Crystal record: FeNiB8 (C2/m)

This crystal was modelled from MnCuB8 (C2/m; itself made from MnB4 by substitution) by replacing Mn by Fe, then replacing Cu by Ni.

Structure relaxed by PBEsol in the program VASP. Relaxed separately: the machine-learned potential PET-OMat-S.

Computing times, on virtual CPUs of a shared server
Method | k-points | One run
PBEsol (VASP) | 11×11×4 | 5.3 min on 2 CPUs
PET-OMat-S | n/a | under 1 s on 1 CPU
One run is the wall time to compute the 10-atom cell from scratch, at fixed geometry with those k-points, plus any analysis of its bands, orbitals and charges, which differs between methods.

A machine-learned potential finds that this structure, once disturbed, distorts and gains at least 85 meV per atom. Bulk FeNiB8 was computed with parallel spins. At its relaxed geometry under PBEsol, one antiparallel start ends about 30 meV per magnetic atom higher, and no other order was tried.

The crystal is monoclinic (C2/m). Its primitive cell in JSON:
{"lattice_angstrom": [[3.4852, -1.5133, 0.0328], [3.4852, 1.5133, 0.0328], [-0.9473, 0.0, 7.0522]], "species": ["B", "B", "B", "B", "B", "B", "B", "B", "Fe", "Ni"], "fractional": [[0.0757, 0.0757, 0.7328], [0.2796, 0.2796, 0.9379], [0.4421, 0.4421, 0.7826], [0.2239, 0.2239, 0.562], [0.5579, 0.5579, 0.2174], [0.7761, 0.7761, 0.438], [0.9243, 0.9243, 0.2672], [0.7204, 0.7204, 0.0621], [0.0, 0.0, 0.0], [0.5, 0.5, 0.5]]}

Formation energy (eV/atom): PBEsol gives 0.049, PET-OMat-S gives 0.048
Spin moment per atom (μB): PBEsol gives 0.10
Volume per atom (Å³): PBEsol gives 7.45, PET-OMat-S gives 7.55
Bulk modulus (GPa): PET-OMat-S gives 231

It has no band gap in PBEsol.

At 0 K, PET-OMat-S finds it unstable, with imaginary vibration in a supercell of 40 atoms (down to 287i cm⁻¹). In PBEsol it is unstable against its elements.